Computed properties of MoFeAl (I4mm)

The starting structure is that of Re2Al (I4/mmm), with Re replaced by equal parts of Mo and Fe in one ordered arrangement.

We optimised the atoms and lattice with plane-wave PBEsol in VASP, keeping the symmetry. For comparison we relaxed it with the machine-learned potential MACE-MPA-0.

Computing times, on virtual CPUs of a shared server
Method | k-points | One run
PBEsol (VASP) | 12×12×12 | 99 s on 1 CPU
MACE-MPA-0 | n/a | under 1 s on 1 CPU
One run is the wall time to compute the 3-atom cell from scratch, at fixed geometry with those k-points, plus any analysis of its bands, orbitals and charges, which differs between methods.

The density of states is a broadened average over interpolated bands, and can be 20% or more from the value at the Fermi level itself. The properties listed below are for a state with no moment on Fe. The Fermi velocity is from interpolated bands, which at times puts it 10 to 20% too low.

The crystal is tetragonal (I4mm). Its primitive cell in extended XYZ format, in Å:
3
Lattice="0 -2.8325 0 -2.8325 0 0 1.4163 -1.4163 -4.8068" pbc="T T T"
Al -1.416 -1.416 -4.671
Fe 0 -2.833 -3.232
Mo -1.416 -1.416 -1.711

At 0 K, PBEsol finds no imaginary vibration at the zone centre.

Property | PBEsol | MACE-MPA-0
Formation energy (eV/atom) | −0.240 | −0.193
Volume per atom (Å³) | 12.86 | 13.20
Bulk modulus (GPa) | 217 | 212
Density of states at E_F (states/eV per atom) | 0.73 | n/a
Shear modulus (GPa) | 114 | 78
Debye temperature from elasticity (K) | 545 | 457
Highest phonon at Γ (cm⁻¹) | 366 | 279
Mean Fermi velocity (10⁵ m/s) | 2.9 | n/a

It has no band gap in PBEsol, and the states at the Fermi level are mainly Fe d and Mo d. The force field EAM disagrees on the bulk modulus, giving 104 GPa.